Computed properties of Fe7Ni2 (P-3m1)

The starting structure is a calculated one from the Open Quantum Materials Database.

Our DFT code relaxed the cell in r2SCAN, with our DFT code's soft PAW datasets, plane waves to 500 eV, Gaussian smearing of 0.1 eV. That geometry also served for r2SCAN-L (VASP). A copy was also relaxed with PBEsol (our DFT code) and the machine-learned potential PET-OMat-S.

Computing times, on virtual CPUs of a shared AMD EPYC server
Method | k-points | One run
r2SCAN (our DFT code) | 10×10×5 | 1.9 min on 1 CPU
r2SCAN (VASP) | 10×10×5 | not given
PBEsol (our DFT code) | 10×10×5 | 80 s on 1 CPU
r2SCAN (our DFT code, second run) | 10×10×5 | 1.8 min on 2 CPUs
r2SCAN-L (VASP) | 10×10×5 | not given
PET-OMat-S | n/a | under 1 s on 1 CPU
PBEsol+DMFT (w2dynamics) | 10×10×4 | not given
One run is the wall time to compute the 9-atom cell from scratch, at fixed geometry with those k-points, plus any analysis of its bands, orbitals and charges, which differs between methods. DMFT's k-points and times are for primitive cells, which can have fewer atoms, and one run covers its bands and all the iterations of its loop.

r2SCAN tends to overstate a metal's moments. r2SCAN-L is an orbital-free form of r2SCAN, which takes the density's Laplacian in place of the kinetic energy density. The density of states is a broadened average over interpolated bands, and can be 20% or more from the value at the Fermi level itself. Bulk Fe7Ni2 was computed with parallel spins. At its relaxed geometry under PBEsol, the lower of two antiparallel starts ends about 65 meV per magnetic atom higher, and no other order was tried.

{"space_group": "P-3m1 (No. 164)", "abc_angstrom": [4.035, 4.035, 7.402], "angles": [90, 90, 120], "sites": [["Fe", "1a", 0, 0, 0], ["Fe", "2c", 0, 0, 0.3336], ["Fe", "2d", 0.3333, 0.6667, 0.1105], ["Fe", "2d", 0.3333, 0.6667, 0.4445], ["Ni", "2d", 0.6667, 0.3333, 0.2205]]}

Property | r2SCAN | PBEsol | PET-OMat-S | r2SCAN-L
Formation energy (eV/atom) | −0.038 | 0.060 | 0.033 | n/a
Spin moment per atom (μB) | 2.37 | 2.15 | n/a | 2.24
Volume per atom (Å³) | 11.60 | 11.12 | 11.51 | n/a
Bulk modulus (GPa) | n/a | 200 | 159 | n/a
Density of states at E_F (states/eV per atom) | 0.62 | 1.17 | n/a | 0.95
Shear modulus (GPa) | n/a | 81 | 65 | n/a
Debye temperature from elasticity (K) | n/a | 462 | 418 | n/a

It has no band gap in r2SCAN, and the states at the Fermi level are mainly Fe d and Ni d. Dynamical mean-field theory (PBEsol+DMFT in w2dynamics; U = 6.6 eV and J = 0.82 eV on Fe d; U = 8.5 eV and J = 0.93 eV on Ni d) describes the paramagnet at 600 K. Such results depend on U and J. The paramagnet is a bad metal, in which d electrons of Fe scatter too strongly to form quasiparticles, so it has no mass enhancement. It has unscreened d moments of up to 2.2 μB.

At 0 K, PBEsol finds no imaginary vibration at the zone centre.